Relaxed structures: ZrPt2Se6

In ZrPt2Se6, every Zr atom was replaced by Ti, Mo or Hf. Each began in the structure of ZrPt2Se6, and the atoms and the lattice relaxed within its symmetry.

ZrPt2Se6 (C2/m), unstable to distortion according to a learned potential, relaxed in r2SCAN+rVV10 (VASP):
{"group": "C2/m", "cell": {"a": 13.919, "b": 3.744, "c": 8.239, "beta": 105.48}, "sites": [["Pt", "4i", 0.1672, 0.5, 0.8271], ["Se", "4i", 0.0248, 0.5, 0.2816], ["Se", "4i", 0.1526, 0, 0.0226], ["Se", "4i", 0.199, 0, 0.6388], ["Zr", "2c", 0, 0, 0.5]]}

TiPt2Se6 (C2/m), unstable to distortion according to a learned potential, relaxed in r2SCAN+rVV10 (VASP):
{"group": "C2/m", "cell": {"a": 13.417, "b": 3.674, "c": 8.335, "beta": 104.48}, "sites": [["Pt", "4i", 0.1662, 0.5, 0.8277], ["Se", "4i", 0.0278, 0.5, 0.2993], ["Se", "4i", 0.1479, 0, 0.0224], ["Se", "4i", 0.194, 0, 0.6354], ["Ti", "2c", 0, 0, 0.5]]}

TiPt2Se6 (C2/m), unstable to distortion according to a learned potential, relaxed in rev-vdW-DF2 (VASP):
{"group": "C2/m", "cell": {"a": 13.05, "b": 3.703, "c": 8.203, "beta": 102.46}, "sites": [["Pt", "4i", 0.166, 0.5, 0.8255], ["Se", "4i", 0.0327, 0.5, 0.297], ["Se", "4i", 0.1444, 0, 0.0243], ["Se", "4i", 0.1974, 0, 0.6294], ["Ti", "2c", 0, 0, 0.5]]}

MoPt2Se6 (C2/m), spin-polarized, unstable to distortion according to a learned potential, relaxed in rev-vdW-DF2 (VASP):
{"group": "C2/m", "cell": {"a": 12.486, "b": 3.648, "c": 8.441, "beta": 98.31}, "sites": [["Mo", "2c", 0, 0, 0.5], ["Pt", "4i", 0.1674, 0.5, 0.8328], ["Se", "4i", 0.0324, 0.5, 0.2944], ["Se", "4i", 0.1388, 0, 0.0276], ["Se", "4i", 0.198, 0, 0.6344]]}

HfPt2Se6 (C2/m), relaxed in r2SCAN+rVV10 (VASP):
{"group": "C2/m", "cell": {"a": 13.868, "b": 3.73, "c": 8.305, "beta": 105.27}, "sites": [["Hf", "2c", 0, 0, 0.5], ["Pt", "4i", 0.1673, 0.5, 0.8284], ["Se", "4i", 0.0244, 0.5, 0.286], ["Se", "4i", 0.1522, 0, 0.0226], ["Se", "4i", 0.197, 0, 0.6393]]}

HfPt2Se6 (C2/m), relaxed in rev-vdW-DF2 (VASP):
{"group": "C2/m", "cell": {"a": 13.668, "b": 3.752, "c": 8.208, "beta": 104.39}, "sites": [["Hf", "2c", 0, 0, 0.5], ["Pt", "4i", 0.167, 0.5, 0.8254], ["Se", "4i", 0.028, 0.5, 0.2842], ["Se", "4i", 0.1499, 0, 0.023], ["Se", "4i", 0.1999, 0, 0.634]]}

TiPt2Se6 (C2/m), held on the lattice of ZrPt2Se6, relaxed in r2SCAN+rVV10 (VASP):
{"group": "C2/m", "cell": {"a": 13.917, "b": 3.745, "c": 8.237, "beta": 105.47}, "sites": [["Pt", "4i", 0.1658, 0.5, 0.8282], ["Se", "4i", 0.0231, 0.5, 0.2966], ["Se", "4i", 0.1527, 0, 0.025], ["Se", "4i", 0.1891, 0, 0.6344], ["Ti", "2c", 0, 0, 0.5]]}

TiPt2Se6 (C2/m), held on the lattice of ZrPt2Se6, relaxed in rev-vdW-DF2 (VASP):
{"group": "C2/m", "cell": {"a": 13.697, "b": 3.763, "c": 8.133, "beta": 104.77}, "sites": [["Pt", "4i", 0.1653, 0.5, 0.8253], ["Se", "4i", 0.0273, 0.5, 0.2957], ["Se", "4i", 0.1501, 0, 0.0256], ["Se", "4i", 0.192, 0, 0.6293], ["Ti", "2c", 0, 0, 0.5]]}
